Crystal record: GePtS3Se (Pm)

GePtS3Se was derived from SnPtS3Se (Pm; itself made from PtS2 by substitution) by replacing Sn by Zr, then replacing Zr by Ge.

How was it computed?
Structure relaxed by r2SCAN+rVV10 in the program VASP. Also run on that structure: the hybrid HSE06 (VASP). Relaxed separately: rev-vdW-DF2 (VASP).

Computing times, on virtual CPUs of a shared AMD EPYC server
Method | k-points | One run
r2SCAN+rVV10 (VASP) | 4×7×4 | not given
rev-vdW-DF2 (VASP) | 4×7×4 | not given
r2SCAN (GPAW) | 4×7×4 | 2.7 min on 2 CPUs
SCAN+rVV10 (VASP) | 4×7×4 | not given
HSE06 (VASP) | 3×4×3 | not given
MN12-SX (VASP) | 3×4×3 | not given
One run is the wall time to compute the 6-atom cell from scratch, at fixed geometry with those k-points, plus any analysis of its bands, orbitals and charges, which differs between methods.

Spin-orbit coupling is left out of the properties listed below, though the crystal holds Pt. The formation energy's elemental references include the S8 molecule.

Where are the atoms?
The crystal is monoclinic, Pm (No. 6), with a = 5.654 Å, b = 3.523 Å, c = 6.076 Å, β = 91.0°. Its sites are S 1b (0.231, 1/2, 0.830), 1b (0.764, 1/2, 0.170), 1a (0.768, 0, 0.663); Se 1a (0.246, 0, 0.339); Ge 1a (0.995, 0, 0.995); Pt 1b (0.996, 1/2, 0.503).

What does the calculation predict?
Property | Method and value
Band gap (eV) | r2SCAN+rVV10 gives 1.05, HSE06 gives 1.58, rev-vdW-DF2 gives 0.58
Formation energy (eV/atom) | r2SCAN+rVV10 gives −0.462, rev-vdW-DF2 gives −0.426
Volume per atom (Å³) | r2SCAN+rVV10 gives 20.17, rev-vdW-DF2 gives 19.96
Bulk modulus (GPa) | r2SCAN+rVV10 gives 44, rev-vdW-DF2 gives 43
Harmonic-mean electron mass (m_e) | r2SCAN+rVV10 gives 0.587, rev-vdW-DF2 gives 0.759

In r2SCAN+rVV10 the gap is indirect; the valence edge is mainly S p and Se p; the conduction edge is mainly Pt d and S p.

What is known of its stability?
At 0 K, rev-vdW-DF2 finds no imaginary vibration at the zone centre.